Computed properties of Pt4CuSn (C2/m)

The starting structure is a calculated one from the Alexandria database (agm003733948).

How was it computed?
Structure relaxed by r2SCAN in our DFT code. Also run on that structure: the hybrid HSE06 (our DFT code) and the hybrid HSE03+SOC (our DFT code). Relaxed separately: PBEsol (our DFT code).

Computing times, on virtual CPUs of a shared AMD EPYC server
Method | k-points | One run
r2SCAN (our DFT code) | 9×9×8 | 93 s on 1 CPU
r2SCAN (VASP) | 9×9×8 | not given
PBEsol (our DFT code) | 9×9×8 | 55 s on 1 CPU
r2SCAN+D3(BJ) (our DFT code) | 9×9×8 | 60 s on 1 CPU
HSE06 (our DFT code) | 9×9×8 | 58 s on 8 CPUs
HSE03+SOC (our DFT code) | 9×9×8 | 4.2 min on 16 CPUs
One run is the wall time to compute the 6-atom cell from scratch, at fixed geometry with those k-points, plus any analysis of its bands, orbitals and charges, which differs between methods.

HSE06 tends to make a metal's bands too wide and its moments too large, so a GGA is often nearer to measurement. HSE03+SOC tends to make a metal's bands too wide and its moments too large, so a GGA is often nearer to measurement. HSE03 is the screened hybrid HSE with about the range that was first printed for it, which is shorter than HSE06's. The density of states is a broadened average over interpolated bands, and can be 20% or more from the value at the Fermi level itself.

Where are the atoms?
The crystal is monoclinic (C2/m). Its primitive cell in fractional coordinates:
a, b, c = 5.269, 5.269, 4.468 Å; α, β, γ = 95.49°, 95.49°, 129.36°
Cu 0 0 0
Sn 0.5 0.5 0.5
Pt 0.6617 0.3383 0
Pt 0.3383 0.6617 0
Pt 0.8433 0.1567 0.5
Pt 0.1567 0.8433 0.5

What does the calculation predict?
Formation energy (eV/atom): r2SCAN gives −0.233, PBEsol gives −0.217
Volume per atom (Å³): r2SCAN gives 15.58, PBEsol gives 15.33
Bulk modulus (GPa): PBEsol gives 222
Density of states at E_F (states/eV per atom): r2SCAN gives 0.47, HSE06 gives 0.34, PBEsol gives 0.54, HSE03+SOC gives 0.38
Shear modulus (GPa): PBEsol gives 48
Debye temperature from elasticity (K): PBEsol gives 225
Highest phonon at Γ (cm⁻¹): PBEsol gives 212

It has no band gap in r2SCAN, and the states at the Fermi level are mainly Pt d. It has none in HSE06 or HSE03+SOC either.

What is known of its stability?
At 0 K, PBEsol finds no imaginary vibration at the zone centre, though the machine-learned potential MACE-MPA-0 finds a vibration that is very soft or unstable.